Relaxed structures: In2AlPAs2

A uniaxial stress strained In2AlPAs2 along [001]. Positive strain is tensile. Indices refer to the conventional cell of the ordered crystal (Pm). On the hexagonal axes of the simpler crystal in which P and As aren't told apart, [001] is of the type <0001>. The atoms and the rest of the lattice relaxed, so that the only stress is the imposed one.

In2AlPAs2 (Pm), -1% uniaxial strain along [001], relaxed in r2SCAN (VASP):
{"group": "Pm", "cell": {"a": 7.228, "b": 4.175, "c": 10.124, "beta": 90.04}, "sites": [["Al", "1a", 0.0069, 0, 0.248], ["Al", "1b", 0.4929, 0.5, 0.2529], ["As", "1a", 0.3303, 0, 0.6643], ["As", "1a", 0.6679, 0, 0.3191], ["As", "1b", 0.499, 0.5, 0.0129], ["As", "1b", 0.8364, 0.5, 0.6715], ["In", "1a", 0.3265, 0, 0.9223], ["In", "1a", 0.668, 0, 0.5789], ["In", "1b", 0.1651, 0.5, 0.5687], ["In", "1b", 0.8403, 0.5, 0.93], ["P", "1a", 0.0014, 0, 0.0158], ["P", "1b", 0.1653, 0.5, 0.3157]]}

In2AlPAs2 (Pm), -1% uniaxial strain along [001], relaxed in PBEsol (VASP):
{"group": "Pm", "cell": {"a": 7.213, "b": 4.168, "c": 10.089, "beta": 90.06}, "sites": [["Al", "1a", 0.0073, 0, 0.2485], ["Al", "1b", 0.4925, 0.5, 0.2538], ["As", "1a", 0.3302, 0, 0.6639], ["As", "1a", 0.6682, 0, 0.3191], ["As", "1b", 0.499, 0.5, 0.0124], ["As", "1b", 0.8366, 0.5, 0.6717], ["In", "1a", 0.3262, 0, 0.9221], ["In", "1a", 0.6681, 0, 0.5791], ["In", "1b", 0.165, 0.5, 0.5683], ["In", "1b", 0.8406, 0.5, 0.9303], ["P", "1a", 0.0014, 0, 0.0153], ["P", "1b", 0.165, 0.5, 0.3156]]}

In2AlPAs2 (Pm), +1% uniaxial strain along [001], relaxed in r2SCAN (VASP):
{"group": "Pm", "cell": {"a": 7.195, "b": 4.157, "c": 10.329, "beta": 90.04}, "sites": [["Al", "1a", 0.0069, 0, 0.2467], ["Al", "1b", 0.493, 0.5, 0.2518], ["As", "1a", 0.3301, 0, 0.6655], ["As", "1a", 0.668, 0, 0.3206], ["As", "1b", 0.4988, 0.5, 0.0143], ["As", "1b", 0.8366, 0.5, 0.6727], ["In", "1a", 0.3266, 0, 0.921], ["In", "1a", 0.668, 0, 0.5778], ["In", "1b", 0.1651, 0.5, 0.5674], ["In", "1b", 0.8402, 0.5, 0.9286], ["P", "1a", 0.0015, 0, 0.0169], ["P", "1b", 0.1653, 0.5, 0.3169]]}

In2AlPAs2 (Pm), +1% uniaxial strain along [001], relaxed in PBEsol (VASP):
{"group": "Pm", "cell": {"a": 7.179, "b": 4.149, "c": 10.293, "beta": 90.06}, "sites": [["Al", "1a", 0.0072, 0, 0.247], ["Al", "1b", 0.4926, 0.5, 0.2525], ["As", "1a", 0.33, 0, 0.6652], ["As", "1a", 0.6683, 0, 0.3209], ["As", "1b", 0.4988, 0.5, 0.0138], ["As", "1b", 0.8368, 0.5, 0.6728], ["In", "1a", 0.3263, 0, 0.9207], ["In", "1a", 0.6681, 0, 0.578], ["In", "1b", 0.1649, 0.5, 0.567], ["In", "1b", 0.8405, 0.5, 0.9287], ["P", "1a", 0.0016, 0, 0.0163], ["P", "1b", 0.1649, 0.5, 0.317]]}

In2AlPAs2 (Pm), +2% uniaxial strain along [001], relaxed in r2SCAN (VASP):
{"group": "Pm", "cell": {"a": 7.18, "b": 4.148, "c": 10.431, "beta": 90.04}, "sites": [["Al", "1a", 0.0069, 0, 0.246], ["Al", "1b", 0.493, 0.5, 0.2514], ["As", "1a", 0.3301, 0, 0.666], ["As", "1a", 0.6681, 0, 0.3213], ["As", "1b", 0.4987, 0.5, 0.015], ["As", "1b", 0.8367, 0.5, 0.6732], ["In", "1a", 0.3267, 0, 0.9204], ["In", "1a", 0.668, 0, 0.5772], ["In", "1b", 0.165, 0.5, 0.5669], ["In", "1b", 0.84, 0.5, 0.928], ["P", "1a", 0.0016, 0, 0.0173], ["P", "1b", 0.1652, 0.5, 0.3175]]}

In2AlPAs2 (Pm), +2% uniaxial strain along [001], relaxed in PBEsol (VASP):
{"group": "Pm", "cell": {"a": 7.163, "b": 4.14, "c": 10.395, "beta": 90.06}, "sites": [["Al", "1a", 0.0071, 0, 0.2463], ["Al", "1b", 0.4926, 0.5, 0.2519], ["As", "1a", 0.3299, 0, 0.6658], ["As", "1a", 0.6683, 0, 0.3216], ["As", "1b", 0.4987, 0.5, 0.0144], ["As", "1b", 0.8369, 0.5, 0.6734], ["In", "1a", 0.3264, 0, 0.92], ["In", "1a", 0.6682, 0, 0.5774], ["In", "1b", 0.1649, 0.5, 0.5665], ["In", "1b", 0.8404, 0.5, 0.9281], ["P", "1a", 0.0017, 0, 0.0168], ["P", "1b", 0.1649, 0.5, 0.3177]]}

In2AlPAs2 (Pm), +2% uniaxial strain along [001], other dimensions held, relaxed in r2SCAN (VASP):
{"group": "Pm", "cell": {"a": 7.211, "b": 4.166, "c": 10.431, "beta": 90.04}, "sites": [["Al", "1a", 0.0069, 0, 0.246], ["Al", "1b", 0.4929, 0.5, 0.2514], ["As", "1a", 0.3301, 0, 0.6659], ["As", "1a", 0.668, 0, 0.3211], ["As", "1b", 0.4988, 0.5, 0.0146], ["As", "1b", 0.8366, 0.5, 0.6729], ["In", "1a", 0.3267, 0, 0.9207], ["In", "1a", 0.668, 0, 0.5776], ["In", "1b", 0.1651, 0.5, 0.5673], ["In", "1b", 0.8401, 0.5, 0.9282], ["P", "1a", 0.0016, 0, 0.017], ["P", "1b", 0.1653, 0.5, 0.3174]]}

In2AlPAs2 (Pm), +2% uniaxial strain along [001], other dimensions held, relaxed in PBEsol (VASP):
{"group": "Pm", "cell": {"a": 7.196, "b": 4.159, "c": 10.395, "beta": 90.06}, "sites": [["Al", "1a", 0.0071, 0, 0.2464], ["Al", "1b", 0.4925, 0.5, 0.252], ["As", "1a", 0.3299, 0, 0.6656], ["As", "1a", 0.6682, 0, 0.3214], ["As", "1b", 0.4988, 0.5, 0.0141], ["As", "1b", 0.8369, 0.5, 0.673], ["In", "1a", 0.3264, 0, 0.9204], ["In", "1a", 0.6681, 0, 0.5778], ["In", "1b", 0.165, 0.5, 0.5669], ["In", "1b", 0.8405, 0.5, 0.9283], ["P", "1a", 0.0017, 0, 0.0165], ["P", "1b", 0.165, 0.5, 0.3176]]}
